Ca2Ni2O5 (P4/mmm)

Ca2Ni2O5 was derived from Sr2Ti2O5 (P4/mmm) by replacing Sr by Ca, then replacing Ti by Ni.

Method
Our DFT code relaxed the cell in r2SCAN, with our DFT code's soft PAW datasets, plane waves to 500 eV, Gaussian smearing of 0.1 eV. That geometry also served for OFR2 (VASP). A copy was also relaxed with PBEsol (our DFT code) and the machine-learned potential MACE-MPA-0.

Computing times, on virtual CPUs of a shared AMD EPYC server
Method | k-points | One run
r2SCAN (our DFT code) | 9×9×5 | 30 s on 1 CPU
r2SCAN (VASP) | 9×9×5 | not given
PBEsol (our DFT code) | 9×9×5 | 22 s on 1 CPU
OFR2 (VASP) | 9×9×5 | not given
r2SCAN (our DFT code, second run) | 9×9×5 | 18 s on 1 CPU
HSE06 (our DFT code) | 9×9×5 | 33 s on 6 CPUs
MACE-MPA-0 | n/a | under 1 s on 1 CPU
PBEsol+DMFT (w2dynamics) | 14×14×6 | not given
One run is the wall time to compute the 9-atom cell from scratch, at fixed geometry with those k-points, plus any analysis of its bands, orbitals and charges, which differs between methods. DMFT's k-points and times are for primitive cells, which can have fewer atoms, and one run covers its bands and all the iterations of its loop.

A machine-learned potential finds that this structure, once disturbed, distorts and gains at least 13 meV per atom. The properties listed below are for a state with no moment on Ni. OFR2 is an orbital-free form of r2SCAN, made for metals, which takes the density's Laplacian in place of the kinetic energy density. The density of states is a broadened average over interpolated bands, and can be 20% or more from the value at the Fermi level itself.

Structure
The crystal is tetragonal (P4/mmm). Its primitive cell in extended XYZ format, in Å:
9
Lattice="3.668 0 0 0 3.668 0 0 0 7.3778" pbc="T T T"
O 1.834 1.834 0
O 0 1.834 2.143
O 0 1.834 5.235
O 1.834 0 2.143
O 1.834 0 5.235
Ni 1.834 1.834 1.87
Ni 1.834 1.834 5.508
Ca 0 0 0
Ca 0 0 3.689

Stability
At 0 K, PBEsol finds a vibration that is very soft or unstable.

Properties
Property | Method and value
Formation energy (eV/atom) | r2SCAN gives −1.940, PBEsol gives −1.773
Volume per atom (Å³) | r2SCAN gives 11.03, PBEsol gives 10.97, MACE-MPA-0 gives 11.88
Bulk modulus (GPa) | PBEsol gives 153, MACE-MPA-0 gives 114
Density of states at E_F (states/eV per atom) | r2SCAN gives 0.41, PBEsol gives 0.65, OFR2 gives 0.73
Shear modulus (GPa) | PBEsol gives 45, MACE-MPA-0 gives 33
Debye temperature from elasticity (K) | PBEsol gives 469, MACE-MPA-0 gives 408
Highest phonon at Γ (cm⁻¹) | PBEsol gives 601, MACE-MPA-0 gives 533

It has no band gap in r2SCAN, and the states at the Fermi level are mainly Ni d and O p. Dynamical mean-field theory (PBEsol+DMFT in w2dynamics; U = 8.9 eV and J = 0.93 eV on Ni d; a static U of 8 eV on O p) describes the paramagnet at 600 K. Such results depend on U and J, and some true Mott insulators stay metals. The paramagnet is a Fermi liquid. It has a mass enhancement of 2.9 and no large unscreened d moment.